Relaxed structures: GaAlBi2

In GaAlBi2, one Ga atom in 8 was replaced by Ge or Sn. All runs used one cell of 32 atoms, in which the atoms and the lattice relaxed.

Ge substituting for Ga in GaAlBi2 (P-4m2), 1 in 8, relaxed in PBEsol (VASP):
{"group": "I-42m", "cell": {"a": 12.723, "c": 12.705}, "sites": [["Al", "16j", 0.0025, 0.2501, 0.2501], ["Bi", "8i", 0.1255, 0.1255, 0.3761], ["Bi", "8i", 0.1266, 0.1266, 0.8745], ["Bi", "16j", 0.124, 0.3745, 0.6255], ["Ga", "2b", 0, 0, 0.5], ["Ga", "4c", 0, 0.5, 0], ["Ga", "8i", 0.2495, 0.2495, 0.503], ["Ge", "2a", 0, 0, 0]]}

Sn substituting for Ga in GaAlBi2 (P-4m2), 1 in 8, relaxed in PBEsol (VASP):
{"group": "I-42m", "cell": {"a": 12.77, "c": 12.747}, "sites": [["Al", "16j", 0.0023, 0.2519, 0.2519], ["Bi", "8i", 0.1244, 0.1244, 0.3756], ["Bi", "8i", 0.1326, 0.1326, 0.8685], ["Bi", "16j", 0.1243, 0.3754, 0.6245], ["Ga", "2b", 0, 0, 0.5], ["Ga", "4c", 0, 0.5, 0], ["Ga", "8i", 0.2474, 0.2474, 0.5027], ["Sn", "2a", 0, 0, 0]]}
